Relaxed structures: MnRh2Al3

Biaxial strain was applied to MnRh2Al3 in the (001) plane. Positive strain is tensile. The atoms and the rest of the lattice relaxed, so that the only stress is the imposed one.

MnRh2Al3 (P4/mmm), spin-polarized, relaxed in LDA (VASP):
{"group": "P4/mmm", "cell": {"a": 2.921, "c": 8.826}, "sites": [["Al", "1d", 0.5, 0.5, 0.5], ["Al", "2h", 0.5, 0.5, 0.1596], ["Mn", "1a", 0, 0, 0], ["Rh", "2g", 0, 0, 0.3319]]}

MnRh2Al3 (P4/mmm), spin-polarized, relaxed in HISS (our DFT code):
{"group": "P4/mmm", "cell": {"a": 2.94, "c": 9.488}, "sites": [["Al", "1d", 0.5, 0.5, 0.5], ["Al", "2h", 0.5, 0.5, 0.1841], ["Mn", "1a", 0, 0, 0], ["Rh", "2g", 0, 0, 0.3419]]}

MnRh2Al3 (P4/mmm), -1.5% biaxial strain in the (001) plane, spin-polarized, relaxed in r2SCAN (our DFT code):
{"group": "P4/mmm", "cell": {"a": 2.88, "c": 9.533}, "sites": [["Al", "1d", 0.5, 0.5, 0.5], ["Al", "2h", 0.5, 0.5, 0.1738], ["Mn", "1a", 0, 0, 0], ["Rh", "2g", 0, 0, 0.3379]]}

MnRh2Al3 (P4/mmm), -1.5% biaxial strain in the (001) plane, spin-polarized, relaxed in PBEsol (our DFT code):
{"group": "P4/mmm", "cell": {"a": 2.891, "c": 9.117}, "sites": [["Al", "1d", 0.5, 0.5, 0.5], ["Al", "2h", 0.5, 0.5, 0.1645], ["Mn", "1a", 0, 0, 0], ["Rh", "2g", 0, 0, 0.3336]]}

MnRh2Al3 (P4/mmm), -1.5% biaxial strain in the (001) plane, spin-polarized, relaxed in LDA (VASP):
{"group": "P4/mmm", "cell": {"a": 2.877, "c": 8.956}, "sites": [["Al", "1d", 0.5, 0.5, 0.5], ["Al", "2h", 0.5, 0.5, 0.1602], ["Mn", "1a", 0, 0, 0], ["Rh", "2g", 0, 0, 0.3323]]}

MnRh2Al3 (P4/mmm), -1.5% biaxial strain in the (001) plane, spin-polarized, relaxed in HISS (our DFT code):
{"group": "P4/mmm", "cell": {"a": 2.896, "c": 9.718}, "sites": [["Al", "1d", 0.5, 0.5, 0.5], ["Al", "2h", 0.5, 0.5, 0.1865], ["Mn", "1a", 0, 0, 0], ["Rh", "2g", 0, 0, 0.3433]]}

MnRh2Al3 (P4/mmm), -1.5% biaxial strain in the (001) plane, spin-polarized, relaxed in HSE06 (our DFT code):
{"group": "P4/mmm", "cell": {"a": 2.893, "c": 9.69}, "sites": [["Al", "1d", 0.5, 0.5, 0.5], ["Al", "2h", 0.5, 0.5, 0.1831], ["Mn", "1a", 0, 0, 0], ["Rh", "2g", 0, 0, 0.342]]}

MnRh2Al3 (P4/mmm), -0.75% biaxial strain in the (001) plane, spin-polarized, relaxed in r2SCAN (our DFT code):
{"group": "P4/mmm", "cell": {"a": 2.902, "c": 9.448}, "sites": [["Al", "1d", 0.5, 0.5, 0.5], ["Al", "2h", 0.5, 0.5, 0.1737], ["Mn", "1a", 0, 0, 0], ["Rh", "2g", 0, 0, 0.3376]]}

MnRh2Al3 (P4/mmm), -0.75% biaxial strain in the (001) plane, spin-polarized, relaxed in PBEsol (our DFT code):
{"group": "P4/mmm", "cell": {"a": 2.913, "c": 9.029}, "sites": [["Al", "1d", 0.5, 0.5, 0.5], ["Al", "2h", 0.5, 0.5, 0.1638], ["Mn", "1a", 0, 0, 0], ["Rh", "2g", 0, 0, 0.3332]]}

MnRh2Al3 (P4/mmm), -0.75% biaxial strain in the (001) plane, spin-polarized, relaxed in LDA (VASP):
{"group": "P4/mmm", "cell": {"a": 2.899, "c": 8.886}, "sites": [["Al", "1d", 0.5, 0.5, 0.5], ["Al", "2h", 0.5, 0.5, 0.1598], ["Mn", "1a", 0, 0, 0], ["Rh", "2g", 0, 0, 0.332]]}

MnRh2Al3 (P4/mmm), -0.75% biaxial strain in the (001) plane, spin-polarized, relaxed in HISS (our DFT code):
{"group": "P4/mmm", "cell": {"a": 2.918, "c": 9.566}, "sites": [["Al", "1d", 0.5, 0.5, 0.5], ["Al", "2h", 0.5, 0.5, 0.1845], ["Mn", "1a", 0, 0, 0], ["Rh", "2g", 0, 0, 0.3424]]}

MnRh2Al3 (P4/mmm), -0.75% biaxial strain in the (001) plane, spin-polarized, relaxed in HSE06 (our DFT code):
{"group": "P4/mmm", "cell": {"a": 2.915, "c": 9.582}, "sites": [["Al", "1d", 0.5, 0.5, 0.5], ["Al", "2h", 0.5, 0.5, 0.182], ["Mn", "1a", 0, 0, 0], ["Rh", "2g", 0, 0, 0.3415]]}

MnRh2Al3 (P4/mmm), +0.75% biaxial strain in the (001) plane, spin-polarized, relaxed in r2SCAN (our DFT code):
{"group": "P4/mmm", "cell": {"a": 2.946, "c": 9.297}, "sites": [["Al", "1d", 0.5, 0.5, 0.5], ["Al", "2h", 0.5, 0.5, 0.1735], ["Mn", "1a", 0, 0, 0], ["Rh", "2g", 0, 0, 0.337]]}

MnRh2Al3 (P4/mmm), +0.75% biaxial strain in the (001) plane, spin-polarized, relaxed in PBEsol (our DFT code):
{"group": "P4/mmm", "cell": {"a": 2.957, "c": 8.892}, "sites": [["Al", "1d", 0.5, 0.5, 0.5], ["Al", "2h", 0.5, 0.5, 0.1625], ["Mn", "1a", 0, 0, 0], ["Rh", "2g", 0, 0, 0.3325]]}

MnRh2Al3 (P4/mmm), +0.75% biaxial strain in the (001) plane, spin-polarized, relaxed in LDA (VASP):
{"group": "P4/mmm", "cell": {"a": 2.943, "c": 8.766}, "sites": [["Al", "1d", 0.5, 0.5, 0.5], ["Al", "2h", 0.5, 0.5, 0.1592], ["Mn", "1a", 0, 0, 0], ["Rh", "2g", 0, 0, 0.3316]]}

MnRh2Al3 (P4/mmm), +0.75% biaxial strain in the (001) plane, spin-polarized, relaxed in HISS (our DFT code):
{"group": "P4/mmm", "cell": {"a": 2.962, "c": 9.415}, "sites": [["Al", "1d", 0.5, 0.5, 0.5], ["Al", "2h", 0.5, 0.5, 0.1839], ["Mn", "1a", 0, 0, 0], ["Rh", "2g", 0, 0, 0.3413]]}

MnRh2Al3 (P4/mmm), +0.75% biaxial strain in the (001) plane, spin-polarized, relaxed in HSE06 (our DFT code):
{"group": "P4/mmm", "cell": {"a": 2.959, "c": 9.435}, "sites": [["Al", "1d", 0.5, 0.5, 0.5], ["Al", "2h", 0.5, 0.5, 0.1814], ["Mn", "1a", 0, 0, 0], ["Rh", "2g", 0, 0, 0.3407]]}

MnRh2Al3 (P4/mmm), +1.5% biaxial strain in the (001) plane, spin-polarized, relaxed in r2SCAN (our DFT code):
{"group": "P4/mmm", "cell": {"a": 2.968, "c": 9.211}, "sites": [["Al", "1d", 0.5, 0.5, 0.5], ["Al", "2h", 0.5, 0.5, 0.1731], ["Mn", "1a", 0, 0, 0], ["Rh", "2g", 0, 0, 0.3365]]}

MnRh2Al3 (P4/mmm), +1.5% biaxial strain in the (001) plane, spin-polarized, relaxed in PBEsol (our DFT code):
{"group": "P4/mmm", "cell": {"a": 2.979, "c": 8.823}, "sites": [["Al", "1d", 0.5, 0.5, 0.5], ["Al", "2h", 0.5, 0.5, 0.1616], ["Mn", "1a", 0, 0, 0], ["Rh", "2g", 0, 0, 0.3321]]}

MnRh2Al3 (P4/mmm), +1.5% biaxial strain in the (001) plane, spin-polarized, relaxed in LDA (VASP):
{"group": "P4/mmm", "cell": {"a": 2.965, "c": 8.712}, "sites": [["Al", "1d", 0.5, 0.5, 0.5], ["Al", "2h", 0.5, 0.5, 0.159], ["Mn", "1a", 0, 0, 0], ["Rh", "2g", 0, 0, 0.3313]]}

MnRh2Al3 (P4/mmm), +1.5% biaxial strain in the (001) plane, spin-polarized, relaxed in HISS (our DFT code):
{"group": "P4/mmm", "cell": {"a": 2.984, "c": 9.344}, "sites": [["Al", "1d", 0.5, 0.5, 0.5], ["Al", "2h", 0.5, 0.5, 0.1836], ["Mn", "1a", 0, 0, 0], ["Rh", "2g", 0, 0, 0.3406]]}

MnRh2Al3 (P4/mmm), +1.5% biaxial strain in the (001) plane, spin-polarized, relaxed in HSE06 (our DFT code):
{"group": "P4/mmm", "cell": {"a": 2.981, "c": 9.35}, "sites": [["Al", "1d", 0.5, 0.5, 0.5], ["Al", "2h", 0.5, 0.5, 0.1809], ["Mn", "1a", 0, 0, 0], ["Rh", "2g", 0, 0, 0.34]]}

MnRh2Al3 (P4/mmm), +1.5% biaxial strain in the (001) plane, other dimensions held, spin-polarized, relaxed in r2SCAN (our DFT code):
{"group": "P4/mmm", "cell": {"a": 2.968, "c": 9.373}, "sites": [["Al", "1d", 0.5, 0.5, 0.5], ["Al", "2h", 0.5, 0.5, 0.1752], ["Mn", "1a", 0, 0, 0], ["Rh", "2g", 0, 0, 0.3378]]}

MnRh2Al3 (P4/mmm), +1.5% biaxial strain in the (001) plane, other dimensions held, spin-polarized, relaxed in PBEsol (our DFT code):
{"group": "P4/mmm", "cell": {"a": 2.979, "c": 8.963}, "sites": [["Al", "1d", 0.5, 0.5, 0.5], ["Al", "2h", 0.5, 0.5, 0.1639], ["Mn", "1a", 0, 0, 0], ["Rh", "2g", 0, 0, 0.3329]]}

MnRh2Al3 (P4/mmm), +1.5% biaxial strain in the (001) plane, other dimensions held, spin-polarized, relaxed in LDA (VASP):
{"group": "P4/mmm", "cell": {"a": 2.965, "c": 8.823}, "sites": [["Al", "1d", 0.5, 0.5, 0.5], ["Al", "2h", 0.5, 0.5, 0.1598], ["Mn", "1a", 0, 0, 0], ["Rh", "2g", 0, 0, 0.3318]]}

MnRh2Al3 (P4/mmm), +1.5% biaxial strain in the (001) plane, other dimensions held, spin-polarized, relaxed in HSE06 (our DFT code):
{"group": "P4/mmm", "cell": {"a": 2.981, "c": 9.501}, "sites": [["Al", "1d", 0.5, 0.5, 0.5], ["Al", "2h", 0.5, 0.5, 0.1834], ["Mn", "1a", 0, 0, 0], ["Rh", "2g", 0, 0, 0.3415]]}
